Relaxed structures: Ti2Co3Sn2

In Ti2Co3Sn2, every Ti atom was replaced by Sc, Cr or Nb. Each began in the structure of Ti2Co3Sn2, and the atoms and the lattice relaxed within its symmetry.

Ti2Co3Sn2 (R3m), spin-polarized, relaxed in PBEsol (VASP):
{"group": "R3m", "cell": {"a": 4.192, "c": 20.344}, "sites": [["Co", "3a", 0, 0, 0.1253], ["Co", "3a", 0, 0, 0.619], ["Co", "3a", 0, 0, 0.8723], ["Sn", "3a", 0, 0, 0.2525], ["Sn", "3a", 0, 0, 0.7439], ["Ti", "3a", 0, 0, 0.0004], ["Ti", "3a", 0, 0, 0.4937]]}

Sc2Co3Sn2 (R3m), held on the lattice of Ti2Co3Sn2, relaxed in PBEsol (VASP):
{"group": "R3m", "cell": {"a": 4.192, "c": 20.344}, "sites": [["Co", "3a", 0, 0, 0.1268], ["Co", "3a", 0, 0, 0.3825], ["Co", "3a", 0, 0, 0.8731], ["Sc", "3a", 0, 0, 0.5089], ["Sc", "3a", 0, 0, 0.9981], ["Sn", "3a", 0, 0, 0.2553], ["Sn", "3a", 0, 0, 0.7481]]}
